Relaxed structures: GeHf2O6

Biaxial strain was applied to GeHf2O6 in the (100) plane. Positive strain is tensile. Indices refer to the conventional cell of the ordered crystal (C222). The atoms and the rest of the lattice relaxed, so that the only stress is the imposed one.

GeHf2O6 (C222), relaxed in PBE (GPAW):
{"group": "C222", "cell": {"a": 6.074, "b": 10.19, "c": 6.57}, "sites": [["Ge", "2b", 0, 0.5, 0], ["Hf", "4k", 0.25, 0.25, 0.3247], ["O", "4h", 0, 0.2064, 0.5], ["O", "8l", 0.1693, 0.4004, 0.1552]]}

GeHf2O6 (C222), -2% biaxial strain in the (100) plane, relaxed in PBE (GPAW) (doubtful):
{"group": "C222", "cell": {"a": 6.241, "b": 9.987, "c": 6.439}, "sites": [["Ge", "2b", 0, 0.5, 0], ["Hf", "4k", 0.25, 0.25, 0.3309], ["O", "4h", 0, 0.2037, 0.5], ["O", "8l", 0.1686, 0.4015, 0.1577]]}

GeHf2O6 (C222), -1% biaxial strain in the (100) plane, relaxed in PBE (GPAW) (doubtful):
{"group": "C222", "cell": {"a": 6.158, "b": 10.089, "c": 6.504}, "sites": [["Ge", "2b", 0, 0.5, 0], ["Hf", "4k", 0.25, 0.25, 0.3277], ["O", "4h", 0, 0.2051, 0.5], ["O", "8l", 0.169, 0.401, 0.1564]]}

GeHf2O6 (C222), +1% biaxial strain in the (100) plane, relaxed in PBE (GPAW):
{"group": "C222", "cell": {"a": 5.99, "b": 10.292, "c": 6.636}, "sites": [["Ge", "2b", 0, 0.5, 0], ["Hf", "4k", 0.25, 0.25, 0.3219], ["O", "4h", 0, 0.2076, 0.5], ["O", "8l", 0.1695, 0.3998, 0.1542]]}

GeHf2O6 (C222), +2% biaxial strain in the (100) plane, relaxed in PBE (GPAW):
{"group": "C222", "cell": {"a": 5.906, "b": 10.394, "c": 6.701}, "sites": [["Ge", "2b", 0, 0.5, 0], ["Hf", "4k", 0.25, 0.25, 0.3194], ["O", "4h", 0, 0.2086, 0.5], ["O", "8l", 0.1695, 0.3993, 0.1534]]}

GeHf2O6 (C222), +2% biaxial strain in the (100) plane, other dimensions held, relaxed in PBE (GPAW):
{"group": "C222", "cell": {"a": 6.074, "b": 10.394, "c": 6.701}, "sites": [["Ge", "2b", 0, 0.5, 0], ["Hf", "4k", 0.25, 0.25, 0.322], ["O", "4h", 0, 0.2119, 0.5], ["O", "8l", 0.1652, 0.3984, 0.1541]]}
